Relaxed structures: Ba5Sb2OSe

In Ba5Sb2OSe, every Sb atom was replaced by P or As. Each began in the structure of Ba5Sb2OSe, and the atoms and the lattice relaxed within its symmetry.

Ba5Sb2OSe (P4/mmm), relaxed in MS1 (VASP):
{"group": "P4/mmm", "cell": {"a": 5.19, "c": 12.576}, "sites": [["Ba", "1a", 0, 0, 0], ["Ba", "2e", 0, 0.5, 0.5], ["Ba", "2h", 0.5, 0.5, 0.2502], ["O", "1d", 0.5, 0.5, 0.5], ["Sb", "2g", 0, 0, 0.2927], ["Se", "1c", 0.5, 0.5, 0]]}

Ba5Sb2OSe (P4/mmm), relaxed in WC (SIESTA):
{"group": "P4/mmm", "cell": {"a": 5.123, "c": 12.349}, "sites": [["Ba", "1a", 0, 0, 0], ["Ba", "2e", 0, 0.5, 0.5], ["Ba", "2h", 0.5, 0.5, 0.252], ["O", "1d", 0.5, 0.5, 0.5], ["Sb", "2g", 0, 0, 0.2923], ["Se", "1c", 0.5, 0.5, 0]]}

Ba5P2OSe (P4/mmm), unstable to distortion according to a learned potential, relaxed in PBEsol (VASP):
{"group": "P4/mmm", "cell": {"a": 4.968, "c": 11.866}, "sites": [["Ba", "1a", 0, 0, 0], ["Ba", "2e", 0, 0.5, 0.5], ["Ba", "2h", 0.5, 0.5, 0.2577], ["O", "1d", 0.5, 0.5, 0.5], ["P", "2g", 0, 0, 0.3007], ["Se", "1c", 0.5, 0.5, 0]]}

Ba5P2OSe (P4/mmm), unstable to distortion according to a learned potential, relaxed in r2SCAN (VASP):
{"group": "P4/mmm", "cell": {"a": 5.03, "c": 12.028}, "sites": [["Ba", "1a", 0, 0, 0], ["Ba", "2e", 0, 0.5, 0.5], ["Ba", "2h", 0.5, 0.5, 0.2573], ["O", "1d", 0.5, 0.5, 0.5], ["P", "2g", 0, 0, 0.3006], ["Se", "1c", 0.5, 0.5, 0]]}

Ba5P2OSe (P4/mmm), unstable to distortion according to a learned potential, relaxed in MS1 (VASP):
{"group": "P4/mmm", "cell": {"a": 5.036, "c": 12.079}, "sites": [["Ba", "1a", 0, 0, 0], ["Ba", "2e", 0, 0.5, 0.5], ["Ba", "2h", 0.5, 0.5, 0.2566], ["O", "1d", 0.5, 0.5, 0.5], ["P", "2g", 0, 0, 0.3006], ["Se", "1c", 0.5, 0.5, 0]]}

Ba5P2OSe (P4/mmm), unstable to distortion according to a learned potential, relaxed in WC (SIESTA):
{"group": "P4/mmm", "cell": {"a": 4.989, "c": 11.9}, "sites": [["Ba", "1a", 0, 0, 0], ["Ba", "2e", 0, 0.5, 0.5], ["Ba", "2h", 0.5, 0.5, 0.2576], ["O", "1d", 0.5, 0.5, 0.5], ["P", "2g", 0, 0, 0.3006], ["Se", "1c", 0.5, 0.5, 0]]}

Ba5As2OSe (P4/mmm), unstable to distortion according to a learned potential, relaxed in PBEsol (VASP):
{"group": "P4/mmm", "cell": {"a": 5.008, "c": 11.985}, "sites": [["As", "2g", 0, 0, 0.2977], ["Ba", "1a", 0, 0, 0], ["Ba", "2e", 0, 0.5, 0.5], ["Ba", "2h", 0.5, 0.5, 0.2561], ["O", "1d", 0.5, 0.5, 0.5], ["Se", "1c", 0.5, 0.5, 0]]}

Ba5As2OSe (P4/mmm), unstable to distortion according to a learned potential, relaxed in MS1 (VASP):
{"group": "P4/mmm", "cell": {"a": 5.08, "c": 12.204}, "sites": [["As", "2g", 0, 0, 0.2979], ["Ba", "1a", 0, 0, 0], ["Ba", "2e", 0, 0.5, 0.5], ["Ba", "2h", 0.5, 0.5, 0.2549], ["O", "1d", 0.5, 0.5, 0.5], ["Se", "1c", 0.5, 0.5, 0]]}

Ba5As2OSe (P4/mmm), unstable to distortion according to a learned potential, relaxed in WC (SIESTA):
{"group": "P4/mmm", "cell": {"a": 5.026, "c": 12.011}, "sites": [["As", "2g", 0, 0, 0.2977], ["Ba", "1a", 0, 0, 0], ["Ba", "2e", 0, 0.5, 0.5], ["Ba", "2h", 0.5, 0.5, 0.2561], ["O", "1d", 0.5, 0.5, 0.5], ["Se", "1c", 0.5, 0.5, 0]]}

Ba5As2OSe (P4/mmm), held on the lattice of Ba5Sb2OSe, relaxed in HSE06 (VASP):
{"group": "P4/mmm", "cell": {"a": 5.168, "c": 12.501}, "sites": [["As", "2g", 0, 0, 0.3012], ["Ba", "1a", 0, 0, 0], ["Ba", "2e", 0, 0.5, 0.5], ["Ba", "2h", 0.5, 0.5, 0.2551], ["O", "1d", 0.5, 0.5, 0.5], ["Se", "1c", 0.5, 0.5, 0]]}

Ba5As2OSe (P4/mmm), held on the lattice of Ba5Sb2OSe, relaxed in PBEsol (VASP):
{"group": "P4/mmm", "cell": {"a": 5.112, "c": 12.336}, "sites": [["As", "2g", 0, 0, 0.3009], ["Ba", "1a", 0, 0, 0], ["Ba", "2e", 0, 0.5, 0.5], ["Ba", "2h", 0.5, 0.5, 0.2559], ["O", "1d", 0.5, 0.5, 0.5], ["Se", "1c", 0.5, 0.5, 0]]}

Ba5As2OSe (P4/mmm), held on the lattice of Ba5Sb2OSe, relaxed in r2SCAN (VASP):
{"group": "P4/mmm", "cell": {"a": 5.182, "c": 12.518}, "sites": [["As", "2g", 0, 0, 0.3012], ["Ba", "1a", 0, 0, 0], ["Ba", "2e", 0, 0.5, 0.5], ["Ba", "2h", 0.5, 0.5, 0.2558], ["O", "1d", 0.5, 0.5, 0.5], ["Se", "1c", 0.5, 0.5, 0]]}

Ba5As2OSe (P4/mmm), held on the lattice of Ba5Sb2OSe, relaxed in MS1 (VASP):
{"group": "P4/mmm", "cell": {"a": 5.19, "c": 12.576}, "sites": [["As", "2g", 0, 0, 0.3009], ["Ba", "1a", 0, 0, 0], ["Ba", "2e", 0, 0.5, 0.5], ["Ba", "2h", 0.5, 0.5, 0.2548], ["O", "1d", 0.5, 0.5, 0.5], ["Se", "1c", 0.5, 0.5, 0]]}

Ba5As2OSe (P4/mmm), held on the lattice of Ba5Sb2OSe, relaxed in WC (SIESTA):
{"group": "P4/mmm", "cell": {"a": 5.123, "c": 12.348}, "sites": [["As", "2g", 0, 0, 0.3008], ["Ba", "1a", 0, 0, 0], ["Ba", "2e", 0, 0.5, 0.5], ["Ba", "2h", 0.5, 0.5, 0.256], ["O", "1d", 0.5, 0.5, 0.5], ["Se", "1c", 0.5, 0.5, 0]]}
